Relaxed structures: Zr2CN

In Zr2CN, one C atom in 9 (site 2 of 2) was replaced by B, P or Cl. All runs used one cell of 36 atoms, in which the atoms and the lattice relaxed.

B substituting for C (site 2 of 2) in Zr2CN (P-3m1), 1 in 9, relaxed in PBE (VASP):
{"group": "P-31m", "cell": {"a": 5.719, "c": 16.146}, "sites": [["B", "1b", 0, 0, 0.5], ["C", "2d", "1/3", "2/3", 0.5], ["C", "6k", 0, 0.3337, 0.3273], ["N", "1a", 0, 0, 0], ["N", "2c", "1/3", "2/3", 0], ["N", "6k", 0, 0.3326, 0.838], ["Zr", "2e", 0, 0, 0.2493], ["Zr", "4h", "1/3", "2/3", 0.2485], ["Zr", "6k", 0, 0.333, 0.0799], ["Zr", "6k", 0, 0.3392, 0.5848]]}

P substituting for C (site 2 of 2) in Zr2CN (P-3m1), 1 in 9, relaxed in PBE (VASP):
{"group": "P-31m", "cell": {"a": 5.75, "c": 16.211}, "sites": [["C", "2d", "1/3", "2/3", 0.5], ["C", "6k", 0, 0.3317, 0.3253], ["N", "1a", 0, 0, 0], ["N", "2c", "1/3", "2/3", 0], ["N", "6k", 0, 0.3335, 0.8394], ["P", "1b", 0, 0, 0.5], ["Zr", "2e", 0, 0, 0.246], ["Zr", "4h", "1/3", "2/3", 0.2449], ["Zr", "6k", 0, 0.3327, 0.0799], ["Zr", "6k", 0, 0.3513, 0.5896]]}

Cl substituting for C (site 2 of 2) in Zr2CN (P-3m1), 1 in 9, relaxed in PBE (VASP):
{"group": "P-31m", "cell": {"a": 5.749, "c": 16.212}, "sites": [["C", "2d", "1/3", "2/3", 0.5], ["C", "6k", 0, 0.3295, 0.3266], ["Cl", "1b", 0, 0, 0.5], ["N", "1a", 0, 0, 0], ["N", "2c", "1/3", "2/3", 0], ["N", "6k", 0, 0.3345, 0.8399], ["Zr", "2e", 0, 0, 0.2467], ["Zr", "4h", "1/3", "2/3", 0.2433], ["Zr", "6k", 0, 0.3309, 0.0803], ["Zr", "6k", 0, 0.3618, 0.5929]]}
